Relaxed structures: In2Ga2Se3Te

In In2Ga2Se3Te, every In atom was replaced by Ag, Au or Tl. Each began in the structure of In2Ga2Se3Te, and the atoms and the lattice relaxed within its symmetry.

In2Ga2Se3Te (P3m1), relaxed in PBE+D3(BJ) (VASP):
{"group": "P3m1", "cell": {"a": 3.976, "c": 16.548}, "sites": [["Ga", "1a", 0, 0, 0.3366], ["Ga", "1c", "2/3", "1/3", 0.8253], ["In", "1a", 0, 0, 0.1777], ["In", "1c", "2/3", "1/3", 0.6673], ["Se", "1a", 0, 0, 0.5874], ["Se", "1c", "2/3", "1/3", 0.0977], ["Se", "1c", "2/3", "1/3", 0.4024], ["Te", "1a", 0, 0, 0.9057]]}

Au2Ga2Se3Te (P3m1), unstable to distortion according to a learned potential, relaxed in PBE+D3(BJ) (VASP):
{"group": "P3m1", "cell": {"a": 4.394, "c": 12.175}, "sites": [["Au", "1a", 0, 0, 0.1458], ["Au", "1c", "2/3", "1/3", 0.6128], ["Ga", "1a", 0, 0, 0.3623], ["Ga", "1c", "2/3", "1/3", 0.819], ["Se", "1a", 0, 0, 0.5881], ["Se", "1c", "2/3", "1/3", 0.1614], ["Se", "1c", "2/3", "1/3", 0.3963], ["Te", "1a", 0, 0, 0.9144]]}

Tl2Ga2Se3Te (P3m1), relaxed in PBE+D3(BJ) (VASP):
{"group": "P3m1", "cell": {"a": 4.03, "c": 16.388}, "sites": [["Ga", "1a", 0, 0, 0.3404], ["Ga", "1c", "2/3", "1/3", 0.8285], ["Se", "1a", 0, 0, 0.5815], ["Se", "1c", "2/3", "1/3", 0.0923], ["Se", "1c", "2/3", "1/3", 0.4037], ["Te", "1a", 0, 0, 0.9074], ["Tl", "1a", 0, 0, 0.1787], ["Tl", "1c", "2/3", "1/3", 0.6675]]}

Au2Ga2Se3Te (P3m1), held on the lattice of In2Ga2Se3Te, relaxed in PBE+D3(BJ) (VASP):
{"group": "P3m1", "cell": {"a": 3.983, "c": 16.527}, "sites": [["Au", "1a", 0, 0, 0.157], ["Au", "1c", "2/3", "1/3", 0.681], ["Ga", "1a", 0, 0, 0.3079], ["Ga", "1c", "2/3", "1/3", 0.8329], ["Se", "1a", 0, 0, 0.6288], ["Se", "1c", "2/3", "1/3", 0.103], ["Se", "1c", "2/3", "1/3", 0.3751], ["Te", "1a", 0, 0, 0.9143]]}
